Relaxed structures: La2AuCuSe4

Biaxial strain was applied to La2AuCuSe4 in the (001) plane. Positive strain is tensile. Indices refer to the conventional cell of the ordered crystal (Pma2). The atoms and the rest of the lattice relaxed, so that the only stress is the imposed one.

La2AuCuSe4 (Pma2), -1.2% biaxial strain in the (001) plane, relaxed in PBEsol (VASP):
{"group": "Pma2", "cell": {"a": 7.603, "b": 7.498, "c": 6.491}, "sites": [["Au", "2a", 0, 0, 0.013], ["Cu", "2b", 0, 0.5, 0.967], ["La", "2c", 0.25, 0.2921, 0.328], ["La", "2c", 0.25, 0.7953, 0.6825], ["Se", "2a", 0, 0, 0.4199], ["Se", "2b", 0, 0.5, 0.5957], ["Se", "2c", 0.25, 0.183, 0.8779], ["Se", "2c", 0.25, 0.6464, 0.1158]]}

La2AuCuSe4 (Pma2), -2.4% biaxial strain in the (001) plane, relaxed in PBEsol (VASP):
{"group": "Pma2", "cell": {"a": 7.511, "b": 7.407, "c": 6.589}, "sites": [["Au", "2a", 0, 0, 0.0171], ["Cu", "2b", 0, 0.5, 0.9629], ["La", "2c", 0.25, 0.2955, 0.3248], ["La", "2c", 0.25, 0.7992, 0.6861], ["Se", "2a", 0, 0, 0.4194], ["Se", "2b", 0, 0.5, 0.5961], ["Se", "2c", 0.25, 0.1873, 0.8809], ["Se", "2c", 0.25, 0.6505, 0.1127]]}

La2AuCuSe4 (Pma2), -3.6% biaxial strain in the (001) plane, relaxed in PBEsol (VASP):
{"group": "Pma2", "cell": {"a": 7.418, "b": 7.316, "c": 6.692}, "sites": [["Au", "2a", 0, 0, 0.0216], ["Cu", "2b", 0, 0.5, 0.9586], ["La", "2c", 0.25, 0.2989, 0.3217], ["La", "2c", 0.25, 0.8031, 0.6894], ["Se", "2a", 0, 0, 0.4192], ["Se", "2b", 0, 0.5, 0.5963], ["Se", "2c", 0.25, 0.1915, 0.8837], ["Se", "2c", 0.25, 0.6544, 0.1096]]}

La2AuCuSe4 (Pma2), -3.6% biaxial strain in the (001) plane, other dimensions held, relaxed in PBEsol (VASP):
{"group": "Pma2", "cell": {"a": 7.418, "b": 7.316, "c": 6.402}, "sites": [["Au", "2a", 0, 0, 0.0094], ["Cu", "2b", 0, 0.5, 0.9735], ["La", "2c", 0.25, 0.2954, 0.3254], ["La", "2c", 0.25, 0.7983, 0.6823], ["Se", "2a", 0, 0, 0.416], ["Se", "2b", 0, 0.5, 0.5994], ["Se", "2c", 0.25, 0.1938, 0.8688], ["Se", "2c", 0.25, 0.6581, 0.1251]]}
